Relaxed structures: Sr3Al2Si2

Films of Sr3Al2Si2 with (010) faces were cut to different thicknesses. Each has the bulk's composition, and bare surfaces. The in-plane lattice was held at the bulk's, and all atoms relaxed.

Sr3Al2Si2 (Immm), relaxed in r2SCAN:
{"group": "Immm", "cell": {"a": 4.205, "b": 4.855, "c": 19.178}, "sites": [["Al", "4j", 0, 0.5, 0.0667], ["Si", "4i", 0, 0, 0.3611], ["Sr", "2b", 0, 0.5, 0.5], ["Sr", "4i", 0, 0, 0.1848]]}

Sr3Al2Si2 (Immm), relaxed in PBEsol:
{"group": "Immm", "cell": {"a": 4.174, "b": 4.755, "c": 19.075}, "sites": [["Al", "4j", 0, 0.5, 0.067], ["Si", "4i", 0, 0, 0.3605], ["Sr", "2b", 0, 0.5, 0.5], ["Sr", "4i", 0, 0, 0.1855]]}

The (010) surface of Sr3Al2Si2 (Immm), 4.8 Å film, relaxed in r2SCAN:
14
Lattice="4.2051 0 0 0 19.1762 0 0 0 15.3772" pbc="T T F"
Sr 2.101 9.588 5.559
Sr 4.203 5.275 6.122
Sr 4.203 13.901 6.122
Al 2.101 1.325 7.527
Si 2.101 7.004 7.48
Si 2.101 12.172 7.48
Al 2.101 17.851 7.527
Al 4.203 8.263 7.85
Al 4.203 10.913 7.85
Si 4.203 2.584 7.897
Si 4.203 16.592 7.897
Sr 2.101 4.313 9.255
Sr 2.101 14.863 9.255
Sr 4.203 0 9.818

The (010) surface of Sr3Al2Si2 (Immm), 4.8 Å film, relaxed in PBEsol:
14
Lattice="4.1738 0 0 0 19.0739 0 0 0 15.3772" pbc="T T F"
Sr 2.085 9.537 5.649
Sr 4.172 5.25 6.142
Sr 4.172 13.823 6.142
Al 2.085 1.326 7.516
Si 2.085 6.947 7.491
Si 2.085 12.127 7.491
Al 2.085 17.748 7.516
Si 4.172 2.59 7.886
Al 4.172 8.211 7.861
Al 4.172 10.863 7.861
Si 4.172 16.484 7.886
Sr 2.085 4.287 9.236
Sr 2.085 14.787 9.236
Sr 4.172 0 9.728

The (010) surface of Sr3Al2Si2 (Immm), 7.1 Å film, relaxed in r2SCAN:
21
Lattice="4.2051 0 0 0 19.1762 0 0 0 17.7543" pbc="T T F"
Al 2.1 1.332 6.196
Al 2.1 17.844 6.196
Sr 4.203 5.796 6.471
Sr 4.203 13.38 6.471
Sr 2.1 9.588 6.641
Si 4.203 2.533 6.686
Si 4.203 16.643 6.686
Sr 4.203 0 8.877
Sr 2.1 3.46 8.877
Si 2.1 6.857 8.877
Al 4.203 8.244 8.877
Al 4.203 10.932 8.877
Si 2.1 12.319 8.877
Sr 2.1 15.716 8.877
Si 4.203 2.533 11.068
Sr 2.1 9.588 11.114
Si 4.203 16.643 11.068
Sr 4.203 5.796 11.283
Sr 4.203 13.38 11.283
Al 2.1 1.332 11.559
Al 2.1 17.844 11.559

The (010) surface of Sr3Al2Si2 (Immm), 7.1 Å film, relaxed in PBEsol:
21
Lattice="4.1738 0 0 0 19.0739 0 0 0 17.7543" pbc="T T F"
Al 2.084 1.323 6.231
Al 2.084 17.751 6.231
Sr 4.171 5.767 6.529
Sr 4.171 13.307 6.529
Si 4.171 2.53 6.738
Sr 2.084 9.537 6.695
Si 4.171 16.544 6.738
Sr 4.171 0 8.877
Sr 2.084 3.453 8.877
Si 2.084 6.79 8.877
Al 4.171 8.191 8.877
Al 4.171 10.883 8.877
Si 2.084 12.284 8.877
Sr 2.084 15.621 8.877
Si 4.171 2.53 11.016
Si 4.171 16.544 11.016
Sr 2.084 9.537 11.06
Sr 4.171 5.767 11.225
Sr 4.171 13.307 11.225
Al 2.084 1.323 11.523
Al 2.084 17.751 11.523

The (010) surface of Sr3Al2Si2 (Immm), 9.5 Å film, relaxed in r2SCAN:
28
Lattice="4.2051 0 0 0 19.1762 0 0 0 20.1315" pbc="T T F"
Sr 2.099 9.588 6.225
Sr 4.202 5.678 6.372
Sr 4.202 13.498 6.372
Al 2.099 1.317 6.482
Al 2.099 17.859 6.482
Si 4.202 2.531 6.953
Si 4.202 16.645 6.953
Si 2.099 6.914 8.499
Al 4.202 8.299 8.49
Al 4.202 10.877 8.49
Si 2.099 12.262 8.499
Sr 4.202 0 9.135
Sr 2.099 3.478 9.06
Sr 2.099 15.698 9.06
Sr 2.099 9.588 10.997
Sr 4.202 6.11 11.071
Sr 4.202 13.066 11.071
Al 2.099 1.289 11.642
Si 4.202 2.674 11.632
Si 4.202 16.502 11.632
Al 2.099 17.887 11.642
Si 2.099 7.057 13.178
Si 2.099 12.119 13.178
Al 4.202 8.271 13.649
Al 4.202 10.905 13.649
Sr 2.099 3.91 13.76
Sr 2.099 15.266 13.76
Sr 4.202 0 13.906

The (010) surface of Sr3Al2Si2 (Immm), 9.5 Å film, relaxed in PBEsol:
28
Lattice="4.1738 0 0 0 19.0739 0 0 0 20.1315" pbc="T T F"
Sr 2.084 9.537 6.334
Sr 4.171 5.653 6.447
Sr 4.171 13.421 6.447
Al 2.084 1.316 6.558
Al 2.084 17.758 6.558
Si 4.17 2.538 7.012
Si 4.17 16.536 7.012
Si 2.084 6.857 8.536
Al 4.171 8.247 8.532
Al 4.171 10.826 8.532
Si 2.084 12.217 8.536
Sr 4.17 0 9.135
Sr 2.084 3.48 9.089
Sr 2.084 15.594 9.089
Sr 4.171 6.057 11.043
Sr 2.084 9.537 10.996
Sr 4.171 13.017 11.043
Al 2.084 1.289 11.599
Si 4.17 2.68 11.596
Si 4.17 16.393 11.596
Al 2.084 17.784 11.599
Si 2.084 6.999 13.12
Si 2.084 12.075 13.12
Al 4.171 8.221 13.573
Al 4.171 10.853 13.573
Sr 2.084 3.884 13.684
Sr 2.084 15.19 13.684
Sr 4.17 0 13.798

The (010) surface of Sr3Al2Si2 (Immm), 11.9 Å film, relaxed in r2SCAN:
35
Lattice="4.2051 0 0 0 19.1762 0 0 0 22.5086" pbc="T T F"
Al 2.099 1.346 6.211
Al 2.099 17.83 6.211
Sr 4.201 5.813 6.399
Sr 4.201 13.364 6.399
Sr 2.099 9.588 6.51
Si 4.201 2.572 6.662
Si 4.201 16.604 6.662
Si 2.099 6.897 8.708
Si 2.099 12.279 8.708
Sr 4.201 0 8.777
Sr 2.099 3.504 8.833
Al 4.201 8.291 8.783
Al 4.201 10.885 8.783
Sr 2.099 15.672 8.833
Al 2.099 1.267 11.254
Si 4.201 2.639 11.254
Sr 4.201 6.037 11.254
Sr 2.099 9.588 11.254
Sr 4.201 13.139 11.254
Si 4.201 16.537 11.254
Al 2.099 17.909 11.254
Sr 4.201 0 13.732
Sr 2.099 3.504 13.675
Al 4.201 8.291 13.726
Al 4.201 10.885 13.726
Sr 2.099 15.672 13.675
Si 2.099 6.897 13.8
Si 2.099 12.279 13.8
Si 4.201 2.572 15.846
Si 4.201 16.604 15.846
Sr 2.099 9.588 15.999
Sr 4.201 5.813 16.11
Sr 4.201 13.364 16.11
Al 2.099 1.346 16.298
Al 2.099 17.83 16.298

The (010) surface of Sr3Al2Si2 (Immm), 11.9 Å film, relaxed in PBEsol:
35
Lattice="4.1738 0 0 0 19.0739 0 0 0 22.5086" pbc="T T F"
Al 2.083 1.342 6.306
Al 2.083 17.732 6.306
Sr 4.17 5.784 6.501
Sr 4.17 13.29 6.501
Sr 2.083 9.537 6.61
Si 4.17 2.577 6.755
Si 4.17 16.497 6.755
Sr 4.17 0 8.82
Si 2.083 6.846 8.754
Al 4.17 8.242 8.835
Al 4.17 10.831 8.835
Si 2.083 12.228 8.754
Sr 2.083 3.497 8.887
Sr 2.083 15.577 8.887
Al 2.083 1.265 11.254
Si 4.17 2.642 11.254
Sr 4.17 5.989 11.254
Sr 2.083 9.537 11.254
Sr 4.17 13.085 11.254
Si 4.17 16.432 11.254
Al 2.083 17.809 11.254
Sr 2.083 3.497 13.621
Sr 2.083 15.577 13.621
Sr 4.17 0 13.689
Al 4.17 8.242 13.674
Al 4.17 10.831 13.674
Si 2.083 6.846 13.755
Si 2.083 12.228 13.755
Si 4.17 2.577 15.754
Si 4.17 16.497 15.754
Sr 2.083 9.537 15.898
Sr 4.17 5.784 16.008
Sr 4.17 13.29 16.008
Al 2.083 1.342 16.203
Al 2.083 17.732 16.203
